Orthorhombic KTlAl2H8 from first principles

KTlAl2H8 was built from KAlF4 (P4/mbm) by replacing 50% of the K by Rb in an ordered pattern, then replacing Rb by Tl, then replacing F by H.

GPAW relaxed the cell in PBEsol, with GPAW's PBE PAW data sets, plane waves to 600 eV, Gaussian smearing of 0.02 eV. That geometry also served for the hybrid HSE06 (VASP). A copy was also relaxed with the machine-learned potential PET-MAD-S 1.6.

Computing times, on virtual CPUs of a shared server
Method | k-points | One run
PBEsol (GPAW) | 5×5×4 | 54 s on 2 CPUs
r2SCAN (VASP) | 5×5×4 | not given
HSE06 (VASP) | 3×3×2 | not given
PET-MAD-S 1.6 | n/a | under 1 s on 1 CPU
One run is the wall time to compute the 12-atom cell from scratch, at fixed geometry with those k-points, plus any analysis of its bands, orbitals and charges, which differs between methods.

A machine-learned potential finds that this structure, once disturbed, distorts and gains at least 9 meV per atom. Spin-orbit coupling is left out of the properties listed below, though the crystal holds Tl.

The crystal is orthorhombic (Cmmm). Its primitive cell in POSCAR format:
KTlAl2H8
1.0
-4.8356 -0.0025 0
-0.0023 -4.8356 0
0 0 5.7632
H Al Tl K
8 2 1 1
Direct
0.6876 0.1876 0
0.8134 0.6866 0
0.1866 0.3134 0
0.3124 0.8124 0
0 0 0.2976
0.5 0.5 0.7024
0 0 0.7024
0.5 0.5 0.2976
0.5 0.5 0
0 0 0
0.5 0 0.5
0 0.5 0.5

At 0 K, PBEsol finds no imaginary vibration at the zone centre, though PET-MAD-S 1.6 finds it unstable, with imaginary vibration at the zone centre (down to 67i cm⁻¹). RPBE in the program VASP relaxes the crystal into a higher symmetry, or very nearly so.

Property | Method and value
Band gap (eV) | PBEsol gives 1.22, HSE06 gives 2.14
Formation energy (eV/atom) | PBEsol gives −0.044, PET-MAD-S 1.6 gives −0.049
Volume per atom (Å³) | PBEsol gives 11.23, PET-MAD-S 1.6 gives 11.50
Bulk modulus (GPa) | PBEsol gives 33
Harmonic-mean electron mass (m_e) | PBEsol gives 0.317
Harmonic-mean hole mass (m_e) | PBEsol gives 0.31

In PBEsol the gap is indirect; the valence edge is mainly H s and Tl s; the conduction edge is mainly Tl p.